Computed properties of Co5CuAl4 (P4/mmm)

This crystal was built from Ni5CuAl4 (P4/mmm) by replacing Ni by Co.

Our DFT code relaxed the cell in r2SCAN, with our DFT code's soft PAW datasets, plane waves to 500 eV, Gaussian smearing of 0.1 eV. That geometry also served for PBEsol+SOC (VASP). A copy was also relaxed with PBEsol (our DFT code).

Computing times, on virtual CPUs of a shared AMD EPYC server
Method | k-points | One run
r2SCAN (our DFT code) | 11×11×2 | 2.2 min on 1 CPU
PBEsol (our DFT code) | 11×11×2 | 49 s on 1 CPU
PBEsol+SOC (VASP) | 11×11×2 | not given
PBEsol+DMFT (w2dynamics) | 12×12×2 | not given
One run is the wall time to compute the 10-atom cell from scratch, at fixed geometry with those k-points, plus any analysis of its bands, orbitals and charges, which differs between methods. DMFT's k-points and times are for primitive cells, which can have fewer atoms, and one run covers its bands and all the iterations of its loop.

r2SCAN tends to overstate a metal's moments. The density of states is a broadened average over interpolated bands, and can be 20% or more from the value at the Fermi level itself. The spins were started parallel, and another order may lie lower.

The crystal is tetragonal (P4/mmm). Its primitive cell in POSCAR format:
Co5CuAl4
1.0
2.8498 0 0
0 2.8498 0
0 0 13.9329
Al Co Cu
4 5 1
Direct
0.5 0.5 0.1006
0.5 0.5 0.8994
0.5 0.5 0.3027
0.5 0.5 0.6973
0 0 0
0 0 0.2008
0 0 0.7992
0 0 0.402
0 0 0.598
0.5 0.5 0.5

Property | Method and value
Formation energy (eV/atom) | r2SCAN gives −0.348, PBEsol gives −0.425
Spin moment per atom (μB) | r2SCAN gives 0.16, PBEsol gives 0.07, PBEsol+SOC gives 0.08
Volume per atom (Å³) | r2SCAN gives 11.32, PBEsol gives 11.15
Bulk modulus (GPa) | r2SCAN gives 152, PBEsol gives 196
Density of states at E_F (states/eV per atom) | r2SCAN gives 0.59, PBEsol gives 0.67, PBEsol+SOC gives 0.72

It has no band gap in r2SCAN, and the states at the Fermi level are mainly Co d. The hybrid HSE06 in our DFT code has no result, as its electronic state failed the program's own checks. The force field EAM has no result, as it relaxes the parent to another structure. Dynamical mean-field theory (PBEsol+DMFT in w2dynamics; U = 7.3 eV and J = 0.88 eV on Co d) describes the paramagnet at 600 K. Such results depend on U and J. The paramagnet is a Fermi liquid. It has a mass enhancement of 1.6 and no large unscreened d moment.

At 0 K, PBEsol finds no imaginary vibration at the zone centre.